Relaxed structures: BaZnSn2

In BaZnSn2, one Zn atom in 8 was replaced by Cu, Ag or Au. All runs used one cell of 32 atoms, in which the atoms and the lattice relaxed.

BaZnSn2 (C2/c), relaxed in r2SCAN:
{"group": "C2/c", "cell": {"a": 5.059, "b": 19.417, "c": 4.744, "beta": 90.01}, "sites": [["Ba", "4e", 0, 0.1053, 0.25], ["Sn", "4e", 0, 0.2486, 0.75], ["Sn", "4e", 0, 0.4586, 0.25], ["Zn", "4e", 0, 0.3214, 0.25]]}

BaZnSn2 (C2/c), relaxed in PBEsol:
{"group": "C2/c", "cell": {"a": 4.921, "b": 19.224, "c": 4.733, "beta": 90.01}, "sites": [["Ba", "4e", 0, 0.1056, 0.25], ["Sn", "4e", 0, 0.2491, 0.75], ["Sn", "4e", 0, 0.459, 0.25], ["Zn", "4e", 0, 0.3221, 0.25]]}

BaZnSn2 (C2/c), relaxed in r2SCAN+D3(BJ):
{"group": "C2/c", "cell": {"a": 4.998, "b": 19.312, "c": 4.725, "beta": 90.01}, "sites": [["Ba", "4e", 0, 0.1053, 0.25], ["Sn", "4e", 0, 0.2488, 0.75], ["Sn", "4e", 0, 0.4588, 0.25], ["Zn", "4e", 0, 0.3217, 0.25]]}

BaZnSn2 (C2/c), relaxed in HSE06:
{"group": "C2/c", "cell": {"a": 5.053, "b": 19.517, "c": 4.745, "beta": 90.01}, "sites": [["Ba", "4e", 0, 0.1052, 0.25], ["Sn", "4e", 0, 0.2487, 0.75], ["Sn", "4e", 0, 0.4594, 0.25], ["Zn", "4e", 0, 0.3225, 0.25]]}

Cu substituting for Zn in BaZnSn2 (C2/c), 1 in 8, relaxed in r2SCAN:
32
Lattice="-9.9933 0 0.0016 4.9982 0 -9.5073 2.4976 -9.7152 4.7529" pbc="T T T"
Sn 2.5 -0.895 -8.319
Sn -2.497 -0.802 -8.318
Zn 4.989 -6.263 -5.95
Sn 2.503 -4.832 -5.997
Zn 0.01 -6.25 -5.95
Sn -2.5 -4.868 -5.934
Ba -4.995 -2.056 -5.941
Ba 0.001 -2.058 -5.941
Ba -2.499 -7.646 -3.551
Ba 2.5 -7.646 -3.579
Sn -4.996 -4.851 -3.564
Sn 0.001 -4.853 -3.565
Zn 2.496 -3.458 -3.587
Sn -7.486 -0.786 -3.575
Sn -2.506 -0.786 -3.554
Zn -2.495 -3.458 -3.543
Sn 0.011 -8.915 -1.189
Sn 4.989 -8.932 -1.222
Zn -4.988 -6.263 -1.18
Zn -0.009 -6.25 -1.18
Sn 2.501 -4.868 -1.196
Ba -4.997 -2.056 -1.187
Ba 0.001 -2.058 -1.189
Sn -2.501 -4.832 -1.133
Ba -2.499 -7.656 1.189
Ba 2.498 -7.631 1.188
Sn -4.924 -4.818 1.187
Sn -0.073 -4.818 1.19
Zn -7.495 -3.476 1.189
Cu -2.499 -3.513 1.189
Sn -5.008 -8.915 3.567
Sn 0.008 -8.932 3.598

Cu substituting for Zn in BaZnSn2 (C2/c), 1 in 8, relaxed in PBEsol:
32
Lattice="-9.7564 0 0.002 4.8801 0 -9.4752 2.4381 -9.601 4.7366" pbc="T T T"
Sn 2.441 -0.893 -8.29
Sn -2.437 -0.789 -8.289
Sn 2.443 -4.77 -5.973
Zn 0.012 -6.182 -5.93
Zn 4.869 -6.196 -5.932
Sn -2.441 -4.809 -5.915
Ba -4.874 -2.038 -5.918
Ba -0.002 -2.042 -5.92
Ba 2.441 -7.549 -3.569
Sn -4.877 -4.799 -3.552
Sn 0.001 -4.798 -3.553
Zn 2.439 -3.411 -3.573
Sn -7.312 -0.772 -3.564
Ba -2.439 -7.549 -3.537
Zn -2.437 -3.411 -3.533
Sn -2.443 -0.772 -3.54
Sn 0.017 -8.814 -1.185
Sn 4.862 -8.832 -1.222
Zn -4.868 -6.196 -1.173
Zn -0.01 -6.182 -1.176
Sn 2.442 -4.809 -1.191
Ba -4.881 -2.038 -1.186
Ba 0.003 -2.042 -1.186
Sn -2.442 -4.77 -1.133
Ba -2.439 -7.552 1.185
Ba 2.439 -7.533 1.184
Sn -4.819 -4.761 1.184
Sn -0.06 -4.761 1.186
Cu -2.439 -3.472 1.185
Zn -7.318 -3.428 1.186
Sn -4.896 -8.814 3.554
Sn 0.015 -8.832 3.59

Cu substituting for Zn in BaZnSn2 (C2/c), 1 in 8, relaxed in r2SCAN+D3(BJ):
32
Lattice="-9.895 0 0.0021 4.9495 0 -9.4627 2.4727 -9.6571 4.7303" pbc="T T T"
Sn 2.476 -0.887 -8.279
Sn -2.472 -0.796 -8.278
Sn 2.478 -4.803 -5.967
Zn 0.01 -6.216 -5.921
Zn 4.94 -6.229 -5.923
Sn -2.475 -4.839 -5.907
Ba -4.945 -2.045 -5.911
Ba 0 -2.048 -5.913
Ba 2.476 -7.599 -3.563
Zn 2.474 -3.435 -3.57
Sn -7.419 -0.781 -3.557
Ba -2.474 -7.599 -3.533
Sn -4.947 -4.823 -3.547
Sn 0.001 -4.824 -3.548
Zn -2.472 -3.435 -3.527
Sn -2.475 -0.781 -3.537
Sn 0.013 -8.864 -1.184
Sn 4.935 -8.879 -1.216
Zn -4.938 -6.229 -1.173
Zn -0.009 -6.216 -1.175
Sn 2.477 -4.839 -1.189
Ba -4.948 -2.045 -1.183
Ba 0.001 -2.048 -1.183
Sn -2.476 -4.803 -1.129
Ba -2.474 -7.61 1.183
Ba 2.473 -7.585 1.182
Sn -4.879 -4.789 1.182
Sn -0.069 -4.789 1.185
Zn -7.422 -3.452 1.184
Cu -2.474 -3.486 1.183
Sn -4.961 -8.864 3.55
Sn 0.012 -8.879 3.581

Cu substituting for Zn in BaZnSn2 (C2/c), 1 in 8, relaxed in HSE06:
32
Lattice="-9.9847 0 0.0023 4.9946 0 -9.5045 2.4951 -9.7696 4.7511" pbc="T T T"
Sn 2.498 -0.87 -8.316
Sn -2.494 -0.793 -8.315
Zn 4.982 -6.318 -5.953
Sn 2.499 -4.861 -5.995
Zn 0.013 -6.307 -5.948
Sn -2.498 -4.897 -5.933
Ba -4.993 -2.068 -5.94
Ba 0.003 -2.072 -5.943
Ba -2.496 -7.69 -3.551
Ba 2.498 -7.69 -3.577
Sn -4.992 -4.883 -3.563
Sn 0.001 -4.88 -3.564
Zn 2.498 -3.461 -3.585
Sn -7.488 -0.781 -3.573
Sn -2.495 -0.781 -3.553
Zn -2.496 -3.461 -3.542
Sn 0.015 -8.981 -1.188
Sn 4.977 -8.992 -1.218
Zn -4.98 -6.318 -1.175
Zn -0.011 -6.307 -1.179
Sn 2.499 -4.897 -1.194
Ba -4.99 -2.068 -1.185
Ba -0.001 -2.072 -1.184
Sn -2.498 -4.861 -1.132
Ba -2.496 -7.702 1.188
Ba 2.496 -7.675 1.187
Sn -4.922 -4.844 1.188
Sn -0.071 -4.844 1.189
Zn -7.489 -3.476 1.19
Cu -2.496 -3.492 1.188
Sn -5.008 -8.981 3.565
Sn 0.015 -8.992 3.593

Ag substituting for Zn in BaZnSn2 (C2/c), 1 in 8, relaxed in r2SCAN:
32
Lattice="-10.0186 0 0.0024 5.0117 0 -9.5397 2.5035 -9.7645 4.7686" pbc="T T T"
Sn -2.503 -0.81 -8.346
Sn 2.507 -0.774 -8.347
Zn 0.006 -6.295 -5.957
Zn 5.006 -6.283 -5.968
Sn -2.503 -4.899 -5.962
Ba -5.014 -2.069 -5.963
Ba 0.008 -2.067 -5.965
Sn 2.505 -4.906 -5.917
Ba -2.499 -7.701 -3.576
Ba 2.501 -7.701 -3.578
Sn -5.008 -4.885 -3.576
Sn 0.001 -4.882 -3.577
Zn -2.505 -3.467 -3.583
Zn 2.507 -3.467 -3.571
Sn -7.507 -0.788 -3.582
Sn -2.51 -0.788 -3.57
Sn 0.002 -8.966 -1.196
Sn 5.008 -8.944 -1.201
Zn -5.005 -6.283 -1.186
Zn -0.004 -6.295 -1.197
Sn -2.503 -4.906 -1.237
Sn 2.504 -4.899 -1.191
Ba -5.003 -2.069 -1.188
Ba -0.006 -2.067 -1.189
Ba -2.505 -7.653 1.193
Ba 2.504 -7.697 1.192
Sn -5.028 -4.887 1.2
Sn 0.018 -4.887 1.186
Zn -7.514 -3.483 1.194
Ag -2.505 -3.504 1.193
Sn -5.011 -8.966 3.582
Sn 0.001 -8.944 3.585

Ag substituting for Zn in BaZnSn2 (C2/c), 1 in 8, relaxed in PBEsol:
32
Lattice="-9.786 0 0.0025 4.8954 0 -9.5045 2.4453 -9.6539 4.751" pbc="T T T"
Sn -2.444 -0.794 -8.315
Sn 2.449 -0.767 -8.316
Zn 0.004 -6.233 -5.935
Zn 4.891 -6.222 -5.945
Sn -2.444 -4.842 -5.939
Sn 2.446 -4.846 -5.904
Ba -4.894 -2.052 -5.94
Ba 0.004 -2.05 -5.941
Ba -2.441 -7.603 -3.56
Ba 2.443 -7.603 -3.567
Sn -4.892 -4.831 -3.562
Sn 0.001 -4.827 -3.564
Zn -2.447 -3.42 -3.566
Zn 2.448 -3.42 -3.562
Sn -7.328 -0.775 -3.57
Sn -2.457 -0.775 -3.555
Sn 0.003 -8.869 -1.191
Sn 4.887 -8.851 -1.199
Zn -4.89 -6.222 -1.183
Zn -0.002 -6.233 -1.193
Sn -2.444 -4.846 -1.223
Sn 2.446 -4.842 -1.189
Ba -4.89 -2.052 -1.185
Ba -0.002 -2.05 -1.186
Ba -2.447 -7.558 1.189
Ba 2.446 -7.603 1.187
Sn -4.912 -4.835 1.195
Sn 0.018 -4.835 1.182
Ag -2.447 -3.456 1.189
Zn -7.34 -3.433 1.19
Sn -4.897 -8.869 3.568
Sn 0.005 -8.851 3.573

Ag substituting for Zn in BaZnSn2 (C2/c), 1 in 8, relaxed in r2SCAN+D3(BJ):
32
Lattice="-9.9201 0 0.0029 4.9628 0 -9.5008 2.4786 -9.7088 4.7489" pbc="T T T"
Sn -2.478 -0.803 -8.311
Sn 2.482 -0.765 -8.313
Zn 0.005 -6.264 -5.932
Zn 4.957 -6.251 -5.943
Sn -2.478 -4.869 -5.938
Sn 2.48 -4.875 -5.893
Ba -4.964 -2.06 -5.938
Ba 0.007 -2.057 -5.939
Ba -2.474 -7.654 -3.561
Ba 2.477 -7.654 -3.564
Sn -4.959 -4.859 -3.561
Sn 0.001 -4.856 -3.562
Zn -2.481 -3.444 -3.568
Zn 2.483 -3.444 -3.556
Sn -7.431 -0.782 -3.566
Sn -2.487 -0.782 -3.555
Sn 0.002 -8.918 -1.192
Sn 4.958 -8.896 -1.196
Zn -4.955 -6.251 -1.181
Zn -0.003 -6.264 -1.193
Sn -2.478 -4.875 -1.231
Sn 2.48 -4.869 -1.186
Ba -4.954 -2.06 -1.184
Ba -0.005 -2.057 -1.185
Ba 2.48 -7.653 1.187
Ba -2.48 -7.609 1.188
Sn -4.98 -4.862 1.195
Sn 0.019 -4.862 1.181
Zn -7.44 -3.459 1.19
Ag -2.48 -3.476 1.188
Sn -4.962 -8.918 3.568
Sn 0.002 -8.896 3.569

Ag substituting for Zn in BaZnSn2 (C2/c), 1 in 8, relaxed in HSE06:
32
Lattice="-10.0054 0 0.0035 5.0061 0 -9.538 2.4997 -9.8181 4.7673" pbc="T T T"
Sn -2.498 -0.799 -8.343
Sn 2.504 -0.765 -8.345
Zn 0.007 -6.353 -5.956
Zn 4.999 -6.34 -5.97
Sn -2.499 -4.926 -5.961
Ba -5.006 -2.081 -5.962
Ba 0.007 -2.079 -5.963
Sn 2.501 -4.93 -5.925
Ba -2.495 -7.742 -3.573
Ba 2.498 -7.742 -3.579
Sn -5.001 -4.915 -3.574
Sn 0.001 -4.912 -3.576
Zn -2.502 -3.465 -3.578
Zn 2.504 -3.465 -3.574
Sn -7.493 -0.778 -3.581
Sn -2.51 -0.778 -3.567
Sn 0.004 -9.031 -1.195
Sn 4.996 -9.009 -1.202
Zn -0.004 -6.353 -1.196
Zn -4.996 -6.34 -1.182
Sn -2.499 -4.93 -1.228
Sn 2.501 -4.926 -1.192
Ba -4.997 -2.081 -1.187
Ba -0.005 -2.079 -1.189
Ba -2.502 -7.699 1.193
Ba 2.501 -7.737 1.191
Sn -5.015 -4.912 1.201
Sn 0.011 -4.912 1.185
Zn -7.504 -3.481 1.195
Ag -2.502 -3.49 1.193
Sn -5.008 -9.031 3.581
Sn 0.006 -9.009 3.585

Au substituting for Zn in BaZnSn2 (C2/c), 1 in 8, relaxed in r2SCAN:
32
Lattice="-10.0203 0 0.0014 5.0115 0 -9.5518 2.5044 -9.7431 4.7752" pbc="T T T"
Sn -2.504 -0.807 -8.357
Sn 2.506 -0.794 -8.358
Zn 0.01 -6.275 -5.964
Zn 5.003 -6.269 -5.971
Sn -2.504 -4.886 -5.963
Ba -5.02 -2.066 -5.977
Ba 0.011 -2.064 -5.977
Sn 2.506 -4.889 -5.937
Ba -2.499 -7.683 -3.581
Ba 2.5 -7.683 -3.582
Sn -5.01 -4.866 -3.581
Sn 0 -4.864 -3.582
Zn -2.506 -3.456 -3.581
Zn 2.507 -3.456 -3.583
Sn -7.508 -0.783 -3.585
Sn -2.511 -0.783 -3.577
Sn 0.006 -8.945 -1.199
Sn 5.004 -8.933 -1.202
Zn -5.002 -6.269 -1.193
Zn -0.009 -6.275 -1.199
Sn -2.505 -4.889 -1.227
Sn 2.505 -4.886 -1.2
Ba -5 -2.066 -1.185
Ba -0.01 -2.064 -1.186
Ba 2.505 -7.681 1.194
Ba -2.505 -7.635 1.194
Sn -5.016 -4.876 1.198
Sn 0.005 -4.876 1.191
Zn -7.515 -3.48 1.195
Au -2.505 -3.513 1.194
Sn -5.016 -8.945 3.587
Sn 0.006 -8.933 3.59

Au substituting for Zn in BaZnSn2 (C2/c), 1 in 8, relaxed in PBEsol:
32
Lattice="-9.7899 0 0.0018 4.8967 0 -9.5103 2.4466 -9.6366 4.7542" pbc="T T T"
Sn -2.446 -0.794 -8.32
Sn 2.449 -0.781 -8.321
Zn 0.007 -6.216 -5.938
Zn 4.891 -6.21 -5.944
Sn -2.446 -4.832 -5.934
Sn 2.448 -4.837 -5.912
Ba -4.901 -2.048 -5.949
Ba 0.008 -2.047 -5.949
Ba -2.441 -7.592 -3.563
Ba 2.443 -7.592 -3.569
Sn -4.894 -4.813 -3.565
Sn 0.001 -4.812 -3.566
Zn -2.447 -3.409 -3.561
Zn 2.448 -3.409 -3.571
Sn -7.328 -0.77 -3.57
Sn -2.461 -0.77 -3.56
Sn 0.009 -8.851 -1.193
Sn 4.886 -8.84 -1.198
Zn -4.89 -6.21 -1.189
Zn -0.005 -6.216 -1.194
Sn -2.447 -4.837 -1.22
Sn 2.447 -4.832 -1.198
Ba -4.888 -2.048 -1.181
Ba -0.007 -2.047 -1.183
Ba 2.447 -7.59 1.188
Ba -2.448 -7.54 1.189
Sn -4.909 -4.825 1.192
Sn 0.014 -4.825 1.186
Au -2.448 -3.466 1.189
Zn -7.343 -3.432 1.19
Sn -4.904 -8.851 3.572
Sn 0.009 -8.84 3.574

Au substituting for Zn in BaZnSn2 (C2/c), 1 in 8, relaxed in r2SCAN+D3(BJ):
32
Lattice="-9.9201 0 0.0023 4.9623 0 -9.5069 2.4789 -9.686 4.7523" pbc="T T T"
Sn -2.478 -0.802 -8.317
Sn 2.482 -0.787 -8.318
Zn 0.01 -6.242 -5.935
Zn 4.954 -6.235 -5.942
Sn -2.478 -4.857 -5.933
Sn 2.481 -4.86 -5.905
Ba -4.968 -2.056 -5.947
Ba 0.011 -2.055 -5.947
Ba -2.474 -7.637 -3.563
Ba 2.475 -7.637 -3.566
Sn -4.959 -4.838 -3.564
Sn 0.001 -4.837 -3.565
Zn -2.48 -3.43 -3.564
Zn 2.482 -3.43 -3.566
Sn -7.428 -0.776 -3.567
Sn -2.49 -0.776 -3.56
Sn 0.007 -8.894 -1.194
Sn 4.955 -8.881 -1.198
Zn -4.952 -6.235 -1.187
Zn -0.008 -6.242 -1.194
Sn -2.48 -4.86 -1.225
Sn 2.48 -4.857 -1.196
Ba -4.951 -2.056 -1.181
Ba -0.009 -2.055 -1.183
Ba -2.48 -7.587 1.189
Ba 2.48 -7.635 1.188
Sn -4.971 -4.85 1.193
Sn 0.01 -4.85 1.185
Zn -7.44 -3.457 1.19
Au -2.48 -3.489 1.189
Sn -4.968 -8.894 3.572
Sn 0.005 -8.881 3.573

Au substituting for Zn in BaZnSn2 (C2/c), 1 in 8, relaxed in HSE06:
32
Lattice="-10.0071 0 0.0025 5.0059 0 -9.5451 2.5006 -9.7931 4.7713" pbc="T T T"
Sn -2.5 -0.798 -8.35
Sn 2.504 -0.793 -8.351
Zn 0.012 -6.328 -5.961
Zn 4.995 -6.323 -5.968
Sn -2.5 -4.912 -5.956
Ba -5.011 -2.076 -5.972
Ba 0.01 -2.075 -5.972
Sn 2.503 -4.909 -5.942
Ba -2.494 -7.722 -3.576
Ba 2.496 -7.722 -3.582
Sn -5.003 -4.893 -3.578
Sn 0.001 -4.891 -3.579
Zn -2.502 -3.454 -3.574
Zn 2.504 -3.454 -3.584
Sn -7.493 -0.774 -3.584
Sn -2.512 -0.774 -3.572
Sn 0.012 -9.005 -1.197
Sn 4.993 -8.995 -1.206
Zn -4.993 -6.323 -1.19
Zn -0.01 -6.328 -1.197
Sn -2.501 -4.909 -1.216
Sn 2.502 -4.912 -1.202
Ba -4.995 -2.076 -1.184
Ba -0.009 -2.075 -1.186
Ba -2.502 -7.678 1.194
Ba 2.501 -7.718 1.192
Sn -5 -4.896 1.198
Sn -0.004 -4.896 1.189
Zn -7.506 -3.479 1.195
Au -2.502 -3.502 1.194
Sn -5.016 -9.005 3.584
Sn 0.01 -8.995 3.591
